Relaxed structures: Ni7Cu2

In Ni7Cu2, every Cu atom was replaced by Pd, Ag, Pt or Au. Each began in the structure of Ni7Cu2, and the atoms and the lattice relaxed within its symmetry.

Ni7Cu2 (P-62m), spin-polarized, relaxed in HSE06 (doubtful):
{"group": "P-62m", "cell": {"a": 6.966, "c": 2.461}, "sites": [["Cu", "2d", "1/3", "2/3", 0.5], ["Ni", "1a", 0, 0, 0], ["Ni", "3f", 0, 0.3536, 0], ["Ni", "3g", 0, 0.6963, 0.5]]}

Ni7Pd2 (P-62m), spin-polarized, relaxed in r2SCAN:
{"group": "P-62m", "cell": {"a": 6.967, "c": 2.536}, "sites": [["Ni", "1a", 0, 0, 0], ["Ni", "3f", 0, 0.3467, 0], ["Ni", "3g", 0, 0.7095, 0.5], ["Pd", "2d", "1/3", "2/3", 0.5]]}

Ni7Ag2 (P-62m), spin-polarized, unstable to distortion according to a learned potential, relaxed in r2SCAN:
{"group": "P-62m", "cell": {"a": 7.099, "c": 2.543}, "sites": [["Ag", "2d", "1/3", "2/3", 0.5], ["Ni", "1a", 0, 0, 0], ["Ni", "3f", 0, 0.3359, 0], ["Ni", "3g", 0, 0.7145, 0.5]]}

Ni7Pt2 (P-62m), spin-polarized, relaxed in r2SCAN:
{"group": "P-62m", "cell": {"a": 6.944, "c": 2.589}, "sites": [["Ni", "1a", 0, 0, 0], ["Ni", "3f", 0, 0.3504, 0], ["Ni", "3g", 0, 0.7127, 0.5], ["Pt", "2d", "1/3", "2/3", 0.5]]}

Ni7Au2 (P-62m), spin-polarized, relaxed in r2SCAN:
{"group": "P-62m", "cell": {"a": 7.085, "c": 2.589}, "sites": [["Au", "2d", "1/3", "2/3", 0.5], ["Ni", "1a", 0, 0, 0], ["Ni", "3f", 0, 0.3375, 0], ["Ni", "3g", 0, 0.7179, 0.5]]}

Ni7Au2 (P-62m), spin-polarized, relaxed in HSE06 (doubtful):
{"group": "P-62m", "cell": {"a": 7.249, "c": 2.648}, "sites": [["Au", "2d", "1/3", "2/3", 0.5], ["Ni", "1a", 0, 0, 0], ["Ni", "3f", 0, 0.3446, 0], ["Ni", "3g", 0, 0.7137, 0.5]]}

Ni7Ag2 (P-62m), held on the lattice of Ni7Cu2, spin-polarized, relaxed in PBEsol:
{"group": "P-62m", "cell": {"a": 6.768, "c": 2.417}, "sites": [["Ag", "2d", "1/3", "2/3", 0.5], ["Ni", "1a", 0, 0, 0], ["Ni", "3f", 0, 0.3426, 0], ["Ni", "3g", 0, 0.7083, 0.5]]}

Ni7Ag2 (P-62m), held on the lattice of Ni7Cu2, spin-polarized, relaxed in r2SCAN (doubtful):
{"group": "P-62m", "cell": {"a": 6.808, "c": 2.429}, "sites": [["Ag", "2d", "1/3", "2/3", 0.5], ["Ni", "1a", 0, 0, 0], ["Ni", "3f", 0, 0.3408, 0], ["Ni", "3g", 0, 0.7093, 0.5]]}

Ni7Ag2 (P-62m), held on the lattice of Ni7Cu2, spin-polarized, relaxed in HSE06 (doubtful):
{"group": "P-62m", "cell": {"a": 6.966, "c": 2.461}, "sites": [["Ag", "2d", "1/3", "2/3", 0.5], ["Ni", "1a", 0, 0, 0], ["Ni", "3f", 0, 0.3406, 0], ["Ni", "3g", 0, 0.7075, 0.5]]}
